Computed properties of Co3NiPt4 (I4/mmm)

Co3NiPt4 was built from CoPt (P4/mmm) by replacing 25% of the Co by Ni in an ordered pattern.

Method
VASP relaxed the cell in PBEsol, with PBE PAW potentials (Co, Ni, Pt), a 450 eV cutoff, Gaussian smearing of 0.1 eV.

Computing times, on virtual CPUs of a shared AMD EPYC server
Method | k-points | One run
PBEsol (VASP) | 10×10×10 | not given
PBEsol+DMFT (w2dynamics) | 10×10×10 | 21 min on 8 CPUs
One run is the wall time to compute the 8-atom cell from scratch, at fixed geometry with those k-points, plus any analysis of its bands, orbitals and charges, which differs between methods. DMFT's k-points and times are for primitive cells, which can have fewer atoms, and one run covers its bands and all the iterations of its loop.

The anisotropy is the energy with the spins across an axis, as a mean over such directions, less that with them along it. Here that axis is the crystal's main axis of symmetry. It is the spin-orbit part alone, with no dipolar or shape energy, for a perfectly ordered crystal at 0 K, from the magnetic force theorem on a finer k-mesh than the one listed (in the first method, 16×16×16). In tests on 17 metals, PBEsol gave the measured sign for 16, but came within a factor of two for only 10. Bulk Co3NiPt4 was computed with parallel spins. At its relaxed geometry under PBEsol, the lower of two antiparallel starts ends about 40 meV per magnetic atom higher, and no other order was tried.

Structure
The crystal is tetragonal (I4/mmm). Its primitive cell in JSON:
{"lattice_angstrom": [[2.6668, 2.6668, 3.6289], [-2.6668, 2.6668, -3.6289], [-2.6668, -2.6668, 3.6289]], "species": ["Ni", "Co", "Co", "Co", "Pt", "Pt", "Pt", "Pt"], "fractional": [[0.0, 0.0, 0.0], [0.0, 0.5, 0.5], [0.5, 0.0, 0.5], [0.5, 0.5, 0.0], [0.5, 0.0, 0.0], [0.5, 0.5, 0.5], [0.0, 0.0, 0.5], [0.0, 0.5, 0.0]]}

Stability
Its PBEsol energy of mixing from CoPt and NiPt in the P4/mmm structure is +3 meV/atom.

Properties
Formation energy (eV/atom): PBEsol gives −0.076
Spin moment per atom (μB): PBEsol gives 0.98
Volume per atom (Å³): PBEsol gives 12.90
Magnetocrystalline anisotropy (positive for an easy axis), in meV/atom: PBEsol gives 0.763

It has no band gap in PBEsol, and the states at the Fermi level are mainly Co d and Pt d. Dynamical mean-field theory (PBEsol+DMFT in w2dynamics; U = 7.3 eV and J = 0.88 eV on Co d; U = 8.5 eV and J = 0.93 eV on Ni d) describes the paramagnet at 600 K. Such results depend on U and J. The paramagnet is a metal whose quasiparticles are damped, so its mass enhancement is rough. It has a mass enhancement of 2.6 and unscreened d moments of up to 1.3 μB.